Magnetic moments of EuPdCd (Pnma)

The starting structure is Materials Project mp-11090.

VASP relaxed the atoms and the lattice in PBE+U, with PBE PAW potentials (Pd, Cd, Eu), a 520 eV cutoff, Gaussian smearing of 0.1 eV, U = 6 eV on Eu f and 4×6×3 k-points along the computed cell's own vectors. The spins are collinear and spin–orbit coupling is left out, so no moment has an orbital part. An atom's moment is the part within a sphere round it, so the atoms' moments needn't add up to the cell's. In a test, a search of spin orders like the one below ended with antiparallel spins for three in four known antiferromagnets, and with parallel ones for seven in eight ferromagnets.

Computing times, on virtual CPUs of a shared Intel Xeon server
Method | k-points | Work | Runs | Total CPU time
PBE+U (VASP) | 4×6×3 | 1 cell of 12 atoms, relaxed | 6 | 28 h
A total includes any relaxation, mostly from another method's geometry, and further runs for band edges, spin states, other properties or references, whose cells and meshes can differ.

The PBE+U formation energy is against the pure elements, each relaxed by the same method, and has no fitted corrections. In a test on known compounds, such values lay typically 0.05 eV per atom from measured enthalpies, and over 0.18 in one case of ten. It doesn't show whether the crystal is stable against other compounds.

Net spin moment of the 12-atom cell: PBE+U gives 28.57 μB
Formation energy: PBE+U gives −0.586 eV/atom
Volume: PBE+U gives 24.79 Å³ per atom

In PBE+U the state given has parallel spins, and no gap or one of under 0.1 eV. Its spins started with sizes of 7 μB on Eu. The crystal was first relaxed from a start with parallel spins, and two other patterns of signs were then tried at that geometry. The first state is the one given. The nearest other had antiparallel spins that cancel, and lay within 1 meV per atom of Eu of it, above or below. So small a difference leaves the true order open. The relaxation kept the symmetry of the atoms and their starting spins. Any distortions of under 0.02 Å were then averaged out.

The crystal is orthorhombic, Pnma (No. 62), with a = 7.647 Å, b = 4.414 Å, c = 8.813 Å. These and the sites are of the conventional cell, and the computed one has 12 atoms.

Element | Site | Position | Spin moment in PBE+U (μB)
Pd | 4c | 0.2337, 3/4, 0.1278 | −0.02
Cd | 4c | 0.1421, 1/4, 0.9365 | 0.00
Eu | 4c | 0.0323, 1/4, 0.3190 | 6.74

The measured lattice constant a is 7.459 Å (Crystallography Open Database entry 7222758, 2002), while PBE+U gives 7.647 Å. The measured lattice constant b is 4.398 Å (Crystallography Open Database entry 7222758, 2002), while PBE+U gives 4.414 Å. The measured lattice constant c is 8.637 Å (Crystallography Open Database entry 7222758, 2002), while PBE+U gives 8.813 Å.